Mg2CdSnSe4 (Pmm2)

Mg2CdSnSe4 was modelled from Mg2CdSnO4 (Pmm2; itself made from SnO by substitution) by replacing O by Se.

How was it computed?
Structure relaxed by rev-vdW-DF2 in the program VASP.

Computing times, on virtual CPUs of a shared server
Method | k-points | One run
rev-vdW-DF2 (VASP) | 4×4×5 | 3.6 min on 1 CPU
SCAN (VASP) | 4×4×5 | 5.3 min on 2 CPUs
One run is the wall time to compute the 8-atom cell from scratch, at fixed geometry with those k-points, plus any analysis of its bands, orbitals and charges, which differs between methods.

The cell's proportions changed by 24% as it relaxed. A machine-learned potential finds that this structure, once disturbed, distorts and gains at least 306 meV per atom.

What does the calculation predict?
Method | Formation energy (eV/atom) | Volume per atom (Å³)
rev-vdW-DF2 | −0.528 | 27.61

It has no band gap in rev-vdW-DF2. Local-orbital vdW-DF in the program SIESTA disagrees on the volume per atom, giving 31.54 Å³.

Where are the atoms?
The crystal is orthorhombic (Pmm2). Its primitive cell in POSCAR format:
Mg2CdSnSe4
1.0
7.3585 0 0
0 7.3451 0
0 0 4.0872
Se Mg Cd Sn
4 2 1 1
Direct
0.7535 0.2555 0.021
0.7535 0.7445 0.021
0.2465 0.7445 0.021
0.2465 0.2555 0.021
0 0.5 0.1699
0 0 0.9118
0.5 0 0.1673
0.5 0.5 0.667

Mg has 4 Se at 2.62 to 2.65 Å; Cd has 4 Se at 2.71 Å; Sn has 4 Se at 2.97 Å.